Crystal record: Zr2NbRh2 (Immm)

Zr2NbRh2 was modelled from Zr2NbCo2 (Immm) by replacing Co by Rh.

Structure relaxed by PBEsol in a DFT program. Relaxed separately: the hybrid HSE06, the machine-learned potential PET-OMat-S and r2SCAN.

Computing times, on virtual CPUs of a shared AMD EPYC server
Method | k-points | One run
PBEsol | 11×11×11 | 54 s on 1 CPU
r2SCAN | 11×11×11 | 54 s on 1 CPU
HISS | 9×9×9 | 46 s on 8 CPUs
HSE06 | 9×9×9 | 42 s on 8 CPUs
PET-OMat-S | n/a | under 1 s on 1 CPU
One run is the wall time to compute the 5-atom cell from scratch, at fixed geometry with those k-points, plus any analysis of its bands, orbitals and charges, which differs between methods.

HSE06 tends to make a metal's bands too wide and its moments too large, so a GGA is often nearer to measurement. The density of states is a broadened average over interpolated bands, and can be 20% or more from the value at the Fermi level itself.

Property | PBEsol | HSE06 | PET-OMat-S | r2SCAN
Formation energy (eV/atom) | −0.467 | −0.616 | −0.492 | −0.524
Volume per atom (Å³) | 18.43 | 18.68 | 19.09 | 18.89
Bulk modulus (GPa) | 173 | 173 | 155 | 167
Density of states at E_F (states/eV per atom) | 0.94 | 0.64 | n/a | 0.85
Shear modulus (GPa) | 40 | 42 | 38 | 39
Debye temperature from elasticity (K) | 273 | 281 | 269 | 270
Highest phonon at Γ (cm⁻¹) | 244 | n/a | 243 | 237

It has no band gap in PBEsol, and the states at the Fermi level are mainly Zr d and Nb d. It has none in HISS or HSE06 either.

At 0 K, PBEsol finds no imaginary vibration at the zone centre.

The crystal is orthorhombic (Immm). Its primitive cell in fractional coordinates:
a, b, c = 5.355, 5.355, 5.355 Å; α, β, γ = 135.6°, 117.74°, 79.64°
Rh 0.2658 0 0.2658
Rh 0.7342 0 0.7342
Zr 0.2981 0.2981 0
Zr 0.7019 0.7019 0
Nb 0 0.5 0.5